Relaxed structures: PbTe

A uniaxial stress strained PbTe along [001]. Positive strain is tensile. The atoms and the rest of the lattice relaxed, so that the only stress is the imposed one.

PbTe (Fm-3m), -2.4% uniaxial strain along [001], relaxed in PBEsol (GPAW):
{"group": "I4/mmm", "cell": {"a": 4.55, "c": 6.275}, "sites": [["Pb", "2a", 0, 0, 0], ["Te", "2b", 0, 0, 0.5]]}

PbTe (Fm-3m), -1.2% uniaxial strain along [001], relaxed in PBEsol (GPAW):
{"group": "I4/mmm", "cell": {"a": 4.548, "c": 6.352}, "sites": [["Pb", "2a", 0, 0, 0], ["Te", "2b", 0, 0, 0.5]]}

PbTe (Fm-3m), +1.2% uniaxial strain along [001], relaxed in PBEsol (GPAW):
{"group": "I4/mmm", "cell": {"a": 4.544, "c": 6.507}, "sites": [["Pb", "2a", 0, 0, 0], ["Te", "2b", 0, 0, 0.5]]}

PbTe (Fm-3m), +2.4% uniaxial strain along [001], relaxed in PBEsol (GPAW):
{"group": "I4/mmm", "cell": {"a": 4.542, "c": 6.584}, "sites": [["Pb", "2a", 0, 0, 0], ["Te", "2b", 0, 0, 0.5]]}

PbTe (Fm-3m), +2.4% uniaxial strain along [001], other dimensions held, relaxed in PBEsol (GPAW):
{"group": "I4/mmm", "cell": {"a": 4.546, "c": 6.584}, "sites": [["Pb", "2a", 0, 0, 0], ["Te", "2b", 0, 0, 0.5]]}
